Relaxed structures: NbV2In

Biaxial strain was applied to NbV2In in the (001) plane. Positive strain is tensile. Indices refer to the conventional cell of the ordered crystal (Ama2). The atoms and the rest of the lattice relaxed, so that the only stress is the imposed one.

NbV2In (Ama2), relaxed in PBE (VASP):
{"group": "Ama2", "cell": {"a": 5.072, "b": 6.863, "c": 7.685}, "sites": [["In", "4b", 0.25, 0.2163, 0.75], ["Nb", "4b", 0.25, 0.1297, 0.1232], ["V", "4a", 0, 0, 0.4718], ["V", "4b", 0.25, 0.3427, 0.405]]}

NbV2In (Ama2), -1.5% biaxial strain in the (001) plane, relaxed in PBE (VASP):
{"group": "Ama2", "cell": {"a": 4.996, "b": 6.76, "c": 7.822}, "sites": [["In", "4b", 0.25, 0.2112, 0.7498], ["Nb", "4b", 0.25, 0.1312, 0.1219], ["V", "4a", 0, 0, 0.4683], ["V", "4b", 0.25, 0.3401, 0.4099]]}

NbV2In (Ama2), -0.75% biaxial strain in the (001) plane, relaxed in PBE (VASP):
{"group": "Ama2", "cell": {"a": 5.034, "b": 6.811, "c": 7.754}, "sites": [["In", "4b", 0.25, 0.2139, 0.7499], ["Nb", "4b", 0.25, 0.1304, 0.1225], ["V", "4a", 0, 0, 0.4702], ["V", "4b", 0.25, 0.3414, 0.4074]]}

NbV2In (Ama2), +0.75% biaxial strain in the (001) plane, relaxed in PBE (VASP):
{"group": "Ama2", "cell": {"a": 5.11, "b": 6.914, "c": 7.616}, "sites": [["In", "4b", 0.25, 0.2187, 0.75], ["Nb", "4b", 0.25, 0.129, 0.1242], ["V", "4a", 0, 0, 0.4734], ["V", "4b", 0.25, 0.3444, 0.4024]]}

NbV2In (Ama2), +1.5% biaxial strain in the (001) plane, relaxed in PBE (VASP):
{"group": "Ama2", "cell": {"a": 5.148, "b": 6.965, "c": 7.543}, "sites": [["In", "4b", 0.25, 0.2212, 0.7498], ["Nb", "4b", 0.25, 0.1286, 0.1256], ["V", "4a", 0, 0, 0.4752], ["V", "4b", 0.25, 0.3464, 0.3993]]}

NbV2In (Ama2), +1.5% biaxial strain in the (001) plane, other dimensions held, relaxed in PBE (VASP):
{"group": "Ama2", "cell": {"a": 5.148, "b": 6.965, "c": 7.686}, "sites": [["In", "4b", 0.25, 0.2176, 0.75], ["Nb", "4b", 0.25, 0.1285, 0.1244], ["V", "4a", 0, 0, 0.4717], ["V", "4b", 0.25, 0.3426, 0.4038]]}
